Relaxed structures: SnZr3STe7

Biaxial strain was applied to SnZr3STe7 in the (0001) plane. Positive strain is tensile. Indices refer to the conventional cell of the ordered crystal (P3m1). The atoms and the rest of the lattice relaxed, so that the only stress is the imposed one.

SnZr3STe7 (P3m1), -1.2% biaxial strain in the (0001) plane, relaxed in r2SCAN+rVV10:
{"group": "P3m1", "cell": {"a": 3.929, "c": 26.905}, "sites": [["S", "1a", 0, 0, 0.69], ["Sn", "1b", "1/3", "2/3", 0.9971], ["Te", "1a", 0, 0, 0.1864], ["Te", "1a", 0, 0, 0.4393], ["Te", "1a", 0, 0, 0.9297], ["Te", "1c", "2/3", "1/3", 0.0646], ["Te", "1c", "2/3", "1/3", 0.3201], ["Te", "1c", "2/3", "1/3", 0.5729], ["Te", "1c", "2/3", "1/3", 0.8049], ["Zr", "1b", "1/3", "2/3", 0.2533], ["Zr", "1b", "1/3", "2/3", 0.506], ["Zr", "1b", "1/3", "2/3", 0.7358]]}

SnZr3STe7 (P3m1), -1.2% biaxial strain in the (0001) plane, relaxed in rVV10:
{"group": "P3m1", "cell": {"a": 3.968, "c": 26.959}, "sites": [["S", "1a", 0, 0, 0.6887], ["Sn", "1b", "1/3", "2/3", 0.9969], ["Te", "1a", 0, 0, 0.1861], ["Te", "1a", 0, 0, 0.4388], ["Te", "1a", 0, 0, 0.9266], ["Te", "1c", "2/3", "1/3", 0.0671], ["Te", "1c", "2/3", "1/3", 0.3217], ["Te", "1c", "2/3", "1/3", 0.5743], ["Te", "1c", "2/3", "1/3", 0.8049], ["Zr", "1b", "1/3", "2/3", 0.2539], ["Zr", "1b", "1/3", "2/3", 0.5065], ["Zr", "1b", "1/3", "2/3", 0.7346]]}

SnZr3STe7 (P3m1), -2.4% biaxial strain in the (0001) plane, relaxed in r2SCAN+rVV10:
{"group": "P3m1", "cell": {"a": 3.881, "c": 27.109}, "sites": [["S", "1a", 0, 0, 0.6891], ["Sn", "1b", "1/3", "2/3", 0.9973], ["Te", "1a", 0, 0, 0.1865], ["Te", "1a", 0, 0, 0.4388], ["Te", "1a", 0, 0, 0.9296], ["Te", "1c", "2/3", "1/3", 0.065], ["Te", "1c", "2/3", "1/3", 0.3207], ["Te", "1c", "2/3", "1/3", 0.5731], ["Te", "1c", "2/3", "1/3", 0.8049], ["Zr", "1b", "1/3", "2/3", 0.2536], ["Zr", "1b", "1/3", "2/3", 0.5059], ["Zr", "1b", "1/3", "2/3", 0.7356]]}

SnZr3STe7 (P3m1), -2.4% biaxial strain in the (0001) plane, relaxed in rVV10:
{"group": "P3m1", "cell": {"a": 3.92, "c": 27.226}, "sites": [["S", "1a", 0, 0, 0.6879], ["Sn", "1b", "1/3", "2/3", 0.9969], ["Te", "1a", 0, 0, 0.1863], ["Te", "1a", 0, 0, 0.4385], ["Te", "1a", 0, 0, 0.9262], ["Te", "1c", "2/3", "1/3", 0.0676], ["Te", "1c", "2/3", "1/3", 0.3223], ["Te", "1c", "2/3", "1/3", 0.5745], ["Te", "1c", "2/3", "1/3", 0.8048], ["Zr", "1b", "1/3", "2/3", 0.2543], ["Zr", "1b", "1/3", "2/3", 0.5064], ["Zr", "1b", "1/3", "2/3", 0.7344]]}

SnZr3STe7 (P3m1), -3.6% biaxial strain in the (0001) plane, relaxed in r2SCAN+rVV10:
{"group": "P3m1", "cell": {"a": 3.834, "c": 27.321}, "sites": [["S", "1a", 0, 0, 0.6883], ["Sn", "1b", "1/3", "2/3", 0.9973], ["Te", "1a", 0, 0, 0.1864], ["Te", "1a", 0, 0, 0.4384], ["Te", "1a", 0, 0, 0.9293], ["Te", "1c", "2/3", "1/3", 0.0653], ["Te", "1c", "2/3", "1/3", 0.3213], ["Te", "1c", "2/3", "1/3", 0.5734], ["Te", "1c", "2/3", "1/3", 0.805], ["Zr", "1b", "1/3", "2/3", 0.2539], ["Zr", "1b", "1/3", "2/3", 0.5058], ["Zr", "1b", "1/3", "2/3", 0.7356]]}

SnZr3STe7 (P3m1), -3.6% biaxial strain in the (0001) plane, relaxed in rVV10:
{"group": "P3m1", "cell": {"a": 3.872, "c": 27.492}, "sites": [["S", "1a", 0, 0, 0.687], ["Sn", "1b", "1/3", "2/3", 0.997], ["Te", "1a", 0, 0, 0.1862], ["Te", "1a", 0, 0, 0.4384], ["Te", "1a", 0, 0, 0.9255], ["Te", "1c", "2/3", "1/3", 0.0684], ["Te", "1c", "2/3", "1/3", 0.3227], ["Te", "1c", "2/3", "1/3", 0.5749], ["Te", "1c", "2/3", "1/3", 0.8047], ["Zr", "1b", "1/3", "2/3", 0.2544], ["Zr", "1b", "1/3", "2/3", 0.5066], ["Zr", "1b", "1/3", "2/3", 0.7342]]}

SnZr3STe7 (P3m1), -3.6% biaxial strain in the (0001) plane, other dimensions held, relaxed in r2SCAN+rVV10:
{"group": "P3m1", "cell": {"a": 3.834, "c": 26.703}, "sites": [["S", "1a", 0, 0, 0.6878], ["Sn", "1b", "1/3", "2/3", 0.997], ["Te", "1a", 0, 0, 0.1846], ["Te", "1a", 0, 0, 0.4374], ["Te", "1a", 0, 0, 0.9278], ["Te", "1c", "2/3", "1/3", 0.0663], ["Te", "1c", "2/3", "1/3", 0.3221], ["Te", "1c", "2/3", "1/3", 0.5749], ["Te", "1c", "2/3", "1/3", 0.8067], ["Zr", "1b", "1/3", "2/3", 0.2534], ["Zr", "1b", "1/3", "2/3", 0.5061], ["Zr", "1b", "1/3", "2/3", 0.736]]}

SnZr3STe7 (P3m1), -3.6% biaxial strain in the (0001) plane, other dimensions held, relaxed in rVV10:
{"group": "P3m1", "cell": {"a": 3.872, "c": 26.704}, "sites": [["S", "1a", 0, 0, 0.6863], ["Sn", "1b", "1/3", "2/3", 0.9966], ["Te", "1a", 0, 0, 0.1843], ["Te", "1a", 0, 0, 0.437], ["Te", "1a", 0, 0, 0.9237], ["Te", "1c", "2/3", "1/3", 0.0695], ["Te", "1c", "2/3", "1/3", 0.3238], ["Te", "1c", "2/3", "1/3", 0.5766], ["Te", "1c", "2/3", "1/3", 0.8067], ["Zr", "1b", "1/3", "2/3", 0.254], ["Zr", "1b", "1/3", "2/3", 0.5068], ["Zr", "1b", "1/3", "2/3", 0.7347]]}
